Relaxed structures: Cs2BeO2

Films of Cs2BeO2 with (010) faces were cut to different thicknesses. Each has the bulk's composition, and bare surfaces. Indices refer to the conventional cell of the ordered crystal (C2/m). The in-plane lattice was held at the bulk's, and all atoms relaxed.

The (010) surface of Cs2BeO2 (C2/m), 5.9 Å film, relaxed in HSE06 (VASP):
20
Lattice="9.0356 -0.0241 0 -0.0312 8.6785 0 0 0 15.9294" pbc="T T F"
Cs 5.852 2.83 6.262
Cs 3.153 5.825 6.262
Cs 1.794 0.921 6.427
Cs 7.21 7.734 6.427
O 8.337 1.893 6.958
Be 8.769 3.335 6.977
O 1.164 4.013 7.013
O 7.841 4.641 7.013
Be 0.235 5.319 6.977
O 0.668 6.761 6.958
O 3.338 0.314 8.916
O 5.666 8.341 8.916
Be 4.769 0.968 8.952
O 5.201 2.41 8.971
O 3.803 6.244 8.971
Be 4.236 7.686 8.952
Cs 2.708 3.407 9.502
Cs 6.296 5.248 9.502
Cs 7.686 1.473 9.667
Cs 1.318 7.181 9.667

The (010) surface of Cs2BeO2 (C2/m), 5.9 Å film, relaxed in PBEsol (Quantum ESPRESSO):
20
Lattice="8.8766 0 0 -0.0079 8.5549 0 0 0 15.9294" pbc="T T F"
Cs 5.728 2.806 6.279
Cs 3.14 5.749 6.279
Cs 1.782 0.9 6.443
Cs 7.087 7.655 6.443
O 8.173 1.849 6.97
Be 8.616 3.298 6.987
O 1.181 3.946 7.02
O 7.688 4.609 7.02
Be 0.252 5.257 6.987
O 0.695 6.706 6.97
O 3.253 0.332 8.909
Be 4.695 0.98 8.942
Be 4.174 7.575 8.942
O 5.615 8.223 8.909
O 5.138 2.429 8.96
O 3.731 6.126 8.96
Cs 2.652 3.377 9.486
Cs 6.216 5.177 9.486
Cs 7.583 1.471 9.65
Cs 1.286 7.084 9.65

The (010) surface of Cs2BeO2 (C2/m), 5.9 Å film, relaxed in r2SCAN (VASP):
20
Lattice="8.9941 -0.0099 0 -0.0176 8.6474 0 0 0 15.9294" pbc="T T F"
Cs 5.782 2.821 6.262
Cs 3.194 5.817 6.262
Cs 1.819 0.905 6.426
Cs 7.158 7.732 6.426
O 8.293 1.891 6.942
O 0.684 6.747 6.942
Be 8.73 3.331 6.95
O 1.171 3.993 6.985
O 7.805 4.645 6.985
Be 0.246 5.306 6.95
O 3.317 0.326 8.944
O 5.659 8.312 8.944
Be 4.752 0.978 8.979
O 5.19 2.418 8.987
O 3.787 6.219 8.987
Be 4.224 7.66 8.979
Cs 2.67 3.413 9.503
Cs 6.307 5.224 9.503
Cs 7.7 1.488 9.667
Cs 1.277 7.149 9.667

The (010) surface of Cs2BeO2 (C2/m), 8.8 Å film, relaxed in HSE06 (VASP):
30
Lattice="9.0356 -0.0241 0 -0.0312 8.6785 0 0 0 18.8588" pbc="T T F"
Cs 1.759 0.969 6.221
Cs 7.245 7.686 6.221
O 8.299 1.901 6.525
Cs 5.739 2.786 6.47
Cs 3.265 5.868 6.47
O 0.706 6.754 6.525
Be 8.746 3.343 6.571
O 1.162 3.994 6.644
O 7.842 4.661 6.644
Be 0.258 5.312 6.571
O 3.343 0.339 9.429
Be 4.795 0.967 9.429
Cs 7.902 1.473 9.429
O 5.247 2.407 9.429
Cs 2.53 3.382 9.429
Cs 6.474 5.272 9.429
O 3.758 6.247 9.429
Cs 1.102 7.181 9.429
Be 4.209 7.687 9.429
O 5.662 8.315 9.429
O 1.162 3.994 12.215
O 7.842 4.661 12.215
O 8.299 1.901 12.334
Be 8.746 3.343 12.288
Be 0.258 5.312 12.288
O 0.706 6.754 12.334
Cs 5.739 2.786 12.389
Cs 3.265 5.868 12.389
Cs 1.759 0.969 12.638
Cs 7.245 7.686 12.638

The (010) surface of Cs2BeO2 (C2/m), 8.8 Å film, relaxed in PBEsol (Quantum ESPRESSO):
30
Lattice="8.8766 0 0 -0.0079 8.5549 0 0 0 18.8588" pbc="T T F"
Cs 1.767 0.933 6.333
Cs 7.102 7.622 6.333
Cs 5.621 2.765 6.518
Cs 3.248 5.79 6.518
O 8.145 1.855 6.572
Be 8.599 3.304 6.623
Be 0.27 5.251 6.623
O 0.724 6.7 6.572
O 1.181 3.931 6.704
O 7.688 4.624 6.704
O 3.256 0.356 9.429
Be 4.721 0.979 9.429
Cs 7.796 1.482 9.429
O 5.181 2.425 9.429
Cs 2.481 3.361 9.429
Cs 6.388 5.194 9.429
O 3.687 6.13 9.429
Cs 1.072 7.073 9.429
Be 4.148 7.576 9.429
O 5.612 8.199 9.429
Be 8.599 3.304 12.236
O 1.181 3.931 12.155
O 7.688 4.624 12.155
Be 0.27 5.251 12.236
O 8.145 1.855 12.286
Cs 5.621 2.765 12.341
Cs 3.248 5.79 12.341
O 0.724 6.7 12.286
Cs 1.767 0.933 12.526
Cs 7.102 7.622 12.526

The (010) surface of Cs2BeO2 (C2/m), 8.8 Å film, relaxed in r2SCAN (VASP):
30
Lattice="8.9941 -0.0099 0 -0.0176 8.6474 0 0 0 18.8588" pbc="T T F"
Cs 1.8 0.933 6.303
Cs 7.176 7.705 6.303
O 8.26 1.898 6.533
Cs 5.678 2.78 6.475
Cs 3.299 5.857 6.475
O 0.716 6.74 6.533
Be 8.712 3.337 6.58
Be 0.265 5.3 6.58
O 1.17 3.978 6.664
O 7.806 4.66 6.664
O 3.319 0.347 9.429
Be 4.776 0.978 9.429
Cs 7.91 1.509 9.429
O 5.228 2.416 9.429
Cs 2.497 3.405 9.429
Cs 6.479 5.233 9.429
O 3.748 6.222 9.429
Cs 1.067 7.129 9.429
Be 4.201 7.66 9.429
O 5.657 8.291 9.429
O 1.17 3.978 12.195
O 7.806 4.66 12.195
O 8.26 1.898 12.326
Be 8.712 3.337 12.279
Be 0.265 5.3 12.279
O 0.716 6.74 12.326
Cs 5.678 2.78 12.383
Cs 3.299 5.857 12.383
Cs 1.8 0.933 12.555
Cs 7.176 7.705 12.555

The (010) surface of Cs2BeO2 (C2/m), 11.7 Å film, relaxed in HSE06 (VASP):
40
Lattice="9.0356 -0.0241 0 -0.0312 8.6785 0 0 0 21.7882" pbc="T T F"
Cs 1.803 0.915 6.317
Cs 5.779 2.796 6.284
Cs 3.226 5.859 6.284
Cs 7.202 7.739 6.317
O 8.331 1.893 6.638
O 0.674 6.761 6.638
Be 8.765 3.336 6.663
O 1.165 4.011 6.726
O 7.84 4.644 6.726
Be 0.24 5.318 6.663
O 3.338 0.328 9.146
Be 4.788 0.969 9.143
O 5.226 2.41 9.122
O 3.779 6.244 9.122
Be 4.217 7.686 9.143
O 5.666 8.326 9.146
Cs 2.583 3.418 9.353
Cs 6.422 5.236 9.353
Cs 7.873 1.536 9.476
Cs 1.131 7.118 9.476
Cs 5.664 2.767 12.312
Cs 3.34 5.888 12.312
Cs 1.92 0.909 12.435
Cs 7.085 7.745 12.435
Be 8.75 3.334 12.645
O 1.164 3.999 12.642
O 7.84 4.655 12.642
Be 0.254 5.32 12.645
O 8.312 1.893 12.667
O 0.692 6.761 12.667
O 3.337 0.316 15.062
Be 4.773 0.967 15.125
Be 4.231 7.687 15.125
O 5.667 8.338 15.062
O 5.207 2.41 15.15
O 3.797 6.244 15.15
Cs 7.759 1.507 15.504
Cs 2.699 3.412 15.472
Cs 6.305 5.242 15.472
Cs 1.245 7.147 15.504

The (010) surface of Cs2BeO2 (C2/m), 11.7 Å film, relaxed in PBEsol (Quantum ESPRESSO):
40
Lattice="8.8766 0 0 -0.0079 8.5549 0 0 0 21.7882" pbc="T T F"
Cs 1.803 0.891 6.435
Cs 5.659 2.777 6.364
Cs 3.209 5.778 6.364
Cs 7.066 7.664 6.435
O 8.174 1.847 6.726
O 0.695 6.708 6.726
Be 8.615 3.298 6.752
O 1.183 3.946 6.816
O 7.686 4.609 6.816
Be 0.254 5.257 6.752
O 5.158 2.428 9.147
O 3.71 6.127 9.147
O 3.252 0.345 9.214
Be 4.712 0.981 9.195
Be 4.157 7.574 9.195
O 5.617 8.21 9.214
Cs 2.526 3.392 9.41
Cs 6.343 5.163 9.41
Cs 7.766 1.535 9.523
Cs 1.103 7.019 9.523
Cs 5.545 2.742 12.265
Cs 3.323 5.813 12.265
Cs 1.908 0.886 12.378
Cs 6.96 7.669 12.378
O 8.153 1.85 12.641
Be 8.599 3.297 12.594
O 1.182 3.933 12.574
O 7.686 4.622 12.574
Be 0.27 5.258 12.594
O 0.716 6.705 12.641
O 3.252 0.332 14.972
Be 4.696 0.98 15.037
Be 4.173 7.575 15.037
O 5.617 8.223 14.972
O 5.137 2.43 15.062
O 3.732 6.125 15.062
Cs 7.652 1.5 15.425
Cs 2.631 3.386 15.353
Cs 6.238 5.168 15.353
Cs 1.217 7.054 15.425

The (010) surface of Cs2BeO2 (C2/m), 11.7 Å film, relaxed in r2SCAN (VASP):
40
Lattice="8.9941 -0.0099 0 -0.0176 8.6474 0 0 0 21.7882" pbc="T T F"
Cs 5.712 2.793 6.318
Cs 3.264 5.844 6.318
Cs 1.833 0.896 6.375
Cs 7.144 7.741 6.375
O 8.288 1.891 6.65
Be 8.726 3.332 6.676
O 1.172 3.991 6.747
O 7.804 4.647 6.747
Be 0.25 5.306 6.676
O 0.689 6.747 6.65
O 3.315 0.336 9.225
Be 4.768 0.979 9.203
O 5.207 2.418 9.155
O 3.77 6.22 9.155
Be 4.208 7.658 9.203
O 5.661 8.301 9.225
Cs 2.537 3.432 9.397
Cs 6.439 5.205 9.397
Cs 7.887 1.558 9.499
Cs 1.09 7.079 9.499
Cs 5.595 2.751 12.289
Cs 3.381 5.887 12.289
Cs 1.951 0.886 12.391
Cs 7.025 7.751 12.391
O 8.276 1.891 12.633
Be 8.714 3.329 12.585
O 1.173 3.982 12.564
O 7.803 4.655 12.564
Be 0.262 5.308 12.585
O 0.701 6.746 12.633
O 3.316 0.328 15.041
O 5.66 8.31 15.041
Be 4.756 0.977 15.112
O 5.195 2.418 15.138
O 3.782 6.219 15.138
Be 4.22 7.66 15.112
Cs 2.655 3.422 15.413
Cs 6.321 5.215 15.413
Cs 7.77 1.515 15.471
Cs 1.207 7.122 15.471
